Relaxed structures: BaPdF4

In BaPdF4, every Ba atom was replaced by Sr or Pb. Each began in the structure of BaPdF4, and the atoms and the lattice relaxed within its symmetry.

SrPdF4 (I4/mcm), relaxed in PBE (Quantum ESPRESSO):
{"group": "I4/mcm", "cell": {"a": 5.922, "c": 10.8}, "sites": [["F", "16l", 0.1691, 0.3309, 0.3677], ["Pd", "4d", 0, 0.5, 0], ["Sr", "4a", 0, 0, 0.25]]}

PbPdF4 (I4/mcm), relaxed in PBE (Quantum ESPRESSO):
{"group": "I4/mcm", "cell": {"a": 5.991, "c": 10.921}, "sites": [["F", "16l", 0.1681, 0.3319, 0.1304], ["Pb", "4a", 0, 0, 0.25], ["Pd", "4d", 0, 0.5, 0]]}

SrPdF4 (I4/mcm), held on the lattice of BaPdF4, relaxed in PBE (Quantum ESPRESSO):
{"group": "I4/mcm", "cell": {"a": 6.274, "c": 11.035}, "sites": [["F", "16l", 0.1616, 0.3384, 0.3685], ["Pd", "4d", 0, 0.5, 0], ["Sr", "4a", 0, 0, 0.25]]}
